Relaxed structures: Ti2MoC2Si

One point defect at a time was put into Ti2MoC2Si: Si vacancy (12-fold site); Mo-on-Ti antisite (site 3 of 4). The perfect cell has 48 atoms. Its lattice was held, and the atoms relaxed.

Ti2MoC2Si (P3m1), relaxed in PBEsol:
{"group": "P3m1", "cell": {"a": 3.034, "c": 17.612}, "sites": [["C", "1b", "1/3", "2/3", 0.5715], ["C", "1b", "1/3", "2/3", 0.9265], ["C", "1c", "2/3", "1/3", 0.0741], ["C", "1c", "2/3", "1/3", 0.4275], ["Mo", "1a", 0, 0, 0.9974], ["Mo", "1b", "1/3", "2/3", 0.1417], ["Si", "1a", 0, 0, 0.2506], ["Si", "1a", 0, 0, 0.7484], ["Ti", "1a", 0, 0, 0.4993], ["Ti", "1b", "1/3", "2/3", 0.3641], ["Ti", "1c", "2/3", "1/3", 0.6348], ["Ti", "1c", "2/3", "1/3", 0.8641]]}

Ti2MoC2Si (P3m1), relaxed in r2SCAN+rVV10:
{"group": "P3m1", "cell": {"a": 3.053, "c": 17.657}, "sites": [["C", "1b", "1/3", "2/3", 0.0735], ["C", "1b", "1/3", "2/3", 0.4283], ["C", "1c", "2/3", "1/3", 0.573], ["C", "1c", "2/3", "1/3", 0.9255], ["Mo", "1a", 0, 0, 0.0023], ["Mo", "1b", "1/3", "2/3", 0.8578], ["Si", "1a", 0, 0, 0.2514], ["Si", "1a", 0, 0, 0.75], ["Ti", "1a", 0, 0, 0.5009], ["Ti", "1b", "1/3", "2/3", 0.6366], ["Ti", "1c", "2/3", "1/3", 0.1359], ["Ti", "1c", "2/3", "1/3", 0.3649]]}

A neutral Si vacancy (12-fold site) in Ti2MoC2Si (P3m1), 48-atom cell, relaxed in r2SCAN:
{"group": "P3m1", "cell": {"a": 6.118, "c": 17.682}, "sites": [["C", "1b", "1/3", "2/3", 0.5723], ["C", "1b", "1/3", "2/3", 0.9224], ["C", "1c", "2/3", "1/3", 0.0726], ["C", "1c", "2/3", "1/3", 0.4267], ["C", "3d", 0.1674, 0.3349, 0.4255], ["C", "3d", 0.168, 0.336, 0.0776], ["C", "3d", 0.3293, 0.1646, 0.928], ["C", "3d", 0.3321, 0.1661, 0.5717], ["Mo", "1a", 0, 0, 0.0013], ["Mo", "1c", "2/3", "1/3", 0.8663], ["Mo", "3d", 0.0239, 0.512, 0.003], ["Mo", "3d", 0.1638, 0.3275, 0.8561], ["Si", "1a", 0, 0, 0.7497], ["Si", "3d", 0.5061, 0.0122, 0.7504], ["Si", "3d", 0.5174, 0.0349, 0.2511], ["Ti", "1a", 0, 0, 0.4998], ["Ti", "1b", "1/3", "2/3", 0.1436], ["Ti", "1b", "1/3", "2/3", 0.36], ["Ti", "1c", "2/3", "1/3", 0.6338], ["Ti", "3d", 0.0022, 0.5011, 0.5001], ["Ti", "3d", 0.1666, 0.3332, 0.636], ["Ti", "3d", 0.3348, 0.1674, 0.3654], ["Ti", "3d", 0.3364, 0.1682, 0.1351]]}

A neutral Si vacancy (12-fold site) in Ti2MoC2Si (P3m1), 48-atom cell, relaxed in PBEsol:
{"group": "P3m1", "cell": {"a": 6.067, "c": 17.612}, "sites": [["C", "1b", "1/3", "2/3", 0.5715], ["C", "1b", "1/3", "2/3", 0.9243], ["C", "1c", "2/3", "1/3", 0.0732], ["C", "1c", "2/3", "1/3", 0.4266], ["C", "3d", 0.1673, 0.3346, 0.426], ["C", "3d", 0.1677, 0.3354, 0.0768], ["C", "3d", 0.3312, 0.1656, 0.9281], ["C", "3d", 0.3328, 0.1664, 0.5712], ["Mo", "1a", 0, 0, 0.0035], ["Mo", "1c", "2/3", "1/3", 0.8626], ["Mo", "3d", 0.0153, 0.5077, 0.0034], ["Mo", "3d", 0.1646, 0.3291, 0.8578], ["Si", "1a", 0, 0, 0.7493], ["Si", "3d", 0.5027, 0.0053, 0.7497], ["Si", "3d", 0.5142, 0.0284, 0.2514], ["Ti", "1a", 0, 0, 0.4995], ["Ti", "1b", "1/3", "2/3", 0.142], ["Ti", "1b", "1/3", "2/3", 0.3609], ["Ti", "1c", "2/3", "1/3", 0.634], ["Ti", "3d", 0.0016, 0.5008, 0.4997], ["Ti", "3d", 0.1667, 0.3333, 0.635], ["Ti", "3d", 0.3342, 0.1671, 0.3652], ["Ti", "3d", 0.3355, 0.1678, 0.1359]]}

A neutral Si vacancy (12-fold site) in Ti2MoC2Si (P3m1), 48-atom cell, relaxed in r2SCAN+rVV10:
{"group": "P3m1", "cell": {"a": 6.106, "c": 17.657}, "sites": [["C", "1b", "1/3", "2/3", 0.5721], ["C", "1b", "1/3", "2/3", 0.9226], ["C", "1c", "2/3", "1/3", 0.0728], ["C", "1c", "2/3", "1/3", 0.4266], ["C", "3d", 0.1675, 0.3349, 0.4256], ["C", "3d", 0.1679, 0.3359, 0.0776], ["C", "3d", 0.3296, 0.1648, 0.9281], ["C", "3d", 0.3322, 0.1661, 0.5716], ["Mo", "1a", 0, 0, 0.0018], ["Mo", "1c", "2/3", "1/3", 0.8655], ["Mo", "3d", 0.0228, 0.5114, 0.0031], ["Mo", "3d", 0.1639, 0.3279, 0.8562], ["Si", "1a", 0, 0, 0.7496], ["Si", "3d", 0.5056, 0.0113, 0.7502], ["Si", "3d", 0.5167, 0.0334, 0.2512], ["Ti", "1a", 0, 0, 0.4998], ["Ti", "1b", "1/3", "2/3", 0.1435], ["Ti", "1b", "1/3", "2/3", 0.36], ["Ti", "1c", "2/3", "1/3", 0.6339], ["Ti", "3d", 0.002, 0.501, 0.5], ["Ti", "3d", 0.1666, 0.3332, 0.636], ["Ti", "3d", 0.3343, 0.1672, 0.3652], ["Ti", "3d", 0.3361, 0.168, 0.1355]]}

A neutral Mo-on-Ti antisite (site 3 of 4) in Ti2MoC2Si (P3m1), 48-atom cell, relaxed in r2SCAN:
{"group": "P3m1", "cell": {"a": 6.118, "c": 17.682}, "sites": [["C", "1a", 0, 0, 0.5725], ["C", "1a", 0, 0, 0.9281], ["C", "1b", "1/3", "2/3", 0.0797], ["C", "1b", "1/3", "2/3", 0.4265], ["C", "3d", 0.0008, 0.5004, 0.5729], ["C", "3d", 0.0008, 0.5004, 0.9251], ["C", "3d", 0.3359, 0.1679, 0.4282], ["C", "3d", 0.3401, 0.17, 0.0723], ["Mo", "1a", 0, 0, 0.1295], ["Mo", "1b", "1/3", "2/3", 0.8552], ["Mo", "1c", "2/3", "1/3", 0.0047], ["Mo", "3d", 0.1781, 0.3562, 0.0016], ["Mo", "3d", 0.3328, 0.1664, 0.8587], ["Si", "1c", "2/3", "1/3", 0.2519], ["Si", "1c", "2/3", "1/3", 0.7506], ["Si", "3d", 0.1514, 0.3029, 0.2503], ["Si", "3d", 0.1638, 0.3276, 0.7503], ["Ti", "1a", 0, 0, 0.3685], ["Ti", "1b", "1/3", "2/3", 0.6372], ["Ti", "1c", "2/3", "1/3", 0.5006], ["Ti", "3d", 0.1673, 0.3345, 0.5008], ["Ti", "3d", 0.3332, 0.1666, 0.6361], ["Ti", "3d", 0.5001, 0.0003, 0.1386], ["Ti", "3d", 0.5002, 0.0003, 0.3634]]}

A neutral Mo-on-Ti antisite (site 3 of 4) in Ti2MoC2Si (P3m1), 48-atom cell, relaxed in PBEsol:
{"group": "P3m1", "cell": {"a": 6.067, "c": 17.612}, "sites": [["C", "1a", 0, 0, 0.5723], ["C", "1a", 0, 0, 0.9283], ["C", "1b", "1/3", "2/3", 0.0778], ["C", "1b", "1/3", "2/3", 0.4275], ["C", "3d", 0.0003, 0.5001, 0.5724], ["C", "3d", 0.3347, 0.1674, 0.4285], ["C", "3d", 0.3379, 0.169, 0.0723], ["C", "3d", 0.5001, 0.0003, 0.9257], ["Mo", "1a", 0, 0, 0.1327], ["Mo", "1b", "1/3", "2/3", 0.8579], ["Mo", "1c", "2/3", "1/3", 0.0025], ["Mo", "3d", 0.1746, 0.3492, 0.0025], ["Mo", "3d", 0.3326, 0.1663, 0.8587], ["Si", "1c", "2/3", "1/3", 0.2521], ["Si", "1c", "2/3", "1/3", 0.7498], ["Si", "3d", 0.1594, 0.3189, 0.2506], ["Si", "3d", 0.1659, 0.3317, 0.7496], ["Ti", "1a", 0, 0, 0.3674], ["Ti", "1b", "1/3", "2/3", 0.636], ["Ti", "1c", "2/3", "1/3", 0.5005], ["Ti", "3d", 0, 0.5, 0.1376], ["Ti", "3d", 0.167, 0.334, 0.5005], ["Ti", "3d", 0.3333, 0.1666, 0.6358], ["Ti", "3d", 0.5001, 0.0002, 0.3642]]}

A neutral Mo-on-Ti antisite (site 3 of 4) in Ti2MoC2Si (P3m1), 48-atom cell, relaxed in r2SCAN+rVV10:
{"group": "P3m1", "cell": {"a": 6.106, "c": 17.657}, "sites": [["C", "1b", "1/3", "2/3", 0.5725], ["C", "1b", "1/3", "2/3", 0.9284], ["C", "1c", "2/3", "1/3", 0.0797], ["C", "1c", "2/3", "1/3", 0.4266], ["C", "3d", 0.1634, 0.3267, 0.0723], ["C", "3d", 0.1654, 0.3308, 0.4282], ["C", "3d", 0.3338, 0.1669, 0.9251], ["C", "3d", 0.334, 0.167, 0.5729], ["Mo", "1a", 0, 0, 0.0043], ["Mo", "1b", "1/3", "2/3", 0.1298], ["Mo", "1c", "2/3", "1/3", 0.8553], ["Mo", "3d", 0.167, 0.334, 0.8586], ["Mo", "3d", 0.5112, 0.0225, 0.0017], ["Si", "1a", 0, 0, 0.2519], ["Si", "1a", 0, 0, 0.7504], ["Si", "3d", 0.0053, 0.5026, 0.7501], ["Si", "3d", 0.0291, 0.5145, 0.2504], ["Ti", "1a", 0, 0, 0.5006], ["Ti", "1b", "1/3", "2/3", 0.3684], ["Ti", "1c", "2/3", "1/3", 0.6373], ["Ti", "3d", 0.1667, 0.3334, 0.6362], ["Ti", "3d", 0.333, 0.1665, 0.1386], ["Ti", "3d", 0.333, 0.1665, 0.3633], ["Ti", "3d", 0.5006, 0.0012, 0.5008]]}
